Relaxed structures: Ag2Ga

In Ag2Ga, one Ga atom in 9 (site 1 of 2) was replaced by Cd or Sn. All runs used one cell of 27 atoms, in which the atoms and the lattice relaxed.

Ag2Ga (P-62m), relaxed in r2SCAN (VASP):
{"group": "P-62m", "cell": {"a": 7.711, "c": 2.93}, "sites": [["Ag", "3f", 0, 0.6965, 0], ["Ag", "3g", 0, 0.3634, 0.5], ["Ga", "1b", 0, 0, 0.5], ["Ga", "2c", "1/3", "2/3", 0]]}

Ag2Ga (P-62m), relaxed in LDA (VASP):
{"group": "P-62m", "cell": {"a": 7.533, "c": 2.875}, "sites": [["Ag", "3f", 0, 0.6963, 0], ["Ag", "3g", 0, 0.363, 0.5], ["Ga", "1b", 0, 0, 0.5], ["Ga", "2c", "1/3", "2/3", 0]]}

Cd substituting for Ga (site 1 of 2) in Ag2Ga (P-62m), 1 in 9, relaxed in r2SCAN (VASP):
{"group": "P-6", "cell": {"a": 7.802, "c": 8.663}, "sites": [["Ag", "3j", 0.0092, 0.3015, 0], ["Ag", "3k", 0.0016, 0.6398, 0.5], ["Ag", "6l", 0.0039, 0.6401, 0.1685], ["Ag", "6l", 0.3075, 0.002, 0.333], ["Cd", "1e", "2/3", "1/3", 0], ["Ga", "1b", 0, 0, 0.5], ["Ga", "1c", "1/3", "2/3", 0], ["Ga", "2g", 0, 0, 0.171], ["Ga", "2h", "1/3", "2/3", 0.3336], ["Ga", "2i", "2/3", "1/3", 0.3366]]}

Cd substituting for Ga (site 1 of 2) in Ag2Ga (P-62m), 1 in 9, relaxed in LDA (VASP):
{"group": "P-6", "cell": {"a": 7.615, "c": 8.512}, "sites": [["Ag", "3j", 0.0091, 0.3023, 0], ["Ag", "3k", 0.0008, 0.6396, 0.5], ["Ag", "6l", 0.004, 0.6408, 0.1686], ["Ag", "6l", 0.3071, 0.0016, 0.3331], ["Cd", "1e", "2/3", "1/3", 0], ["Ga", "1b", 0, 0, 0.5], ["Ga", "1c", "1/3", "2/3", 0], ["Ga", "2g", 0, 0, 0.17], ["Ga", "2h", "1/3", "2/3", 0.3332], ["Ga", "2i", "2/3", "1/3", 0.3353]]}

Sn substituting for Ga (site 1 of 2) in Ag2Ga (P-62m), 1 in 9, relaxed in r2SCAN (VASP):
{"group": "P-6", "cell": {"a": 7.75, "c": 8.891}, "sites": [["Ag", "3j", 0.0104, 0.2979, 0], ["Ag", "3k", 0.3631, 0.3631, 0.5], ["Ag", "6l", 0.0072, 0.6401, 0.1704], ["Ag", "6l", 0.3049, 0.001, 0.334], ["Ga", "1b", 0, 0, 0.5], ["Ga", "1c", "1/3", "2/3", 0], ["Ga", "2g", 0, 0, 0.1748], ["Ga", "2h", "1/3", "2/3", 0.3371], ["Ga", "2i", "2/3", "1/3", 0.3422], ["Sn", "1e", "2/3", "1/3", 0]]}

Sn substituting for Ga (site 1 of 2) in Ag2Ga (P-62m), 1 in 9, relaxed in LDA (VASP):
{"group": "P-6", "cell": {"a": 7.575, "c": 8.7}, "sites": [["Ag", "3j", 0.0104, 0.2992, 0], ["Ag", "3k", 0.0001, 0.6374, 0.5], ["Ag", "6l", 0.0067, 0.6404, 0.1704], ["Ag", "6l", 0.3049, 0.0012, 0.3339], ["Ga", "1b", 0, 0, 0.5], ["Ga", "1c", "1/3", "2/3", 0], ["Ga", "2g", 0, 0, 0.1729], ["Ga", "2h", "1/3", "2/3", 0.3363], ["Ga", "2i", "2/3", "1/3", 0.3418], ["Sn", "1e", "2/3", "1/3", 0]]}
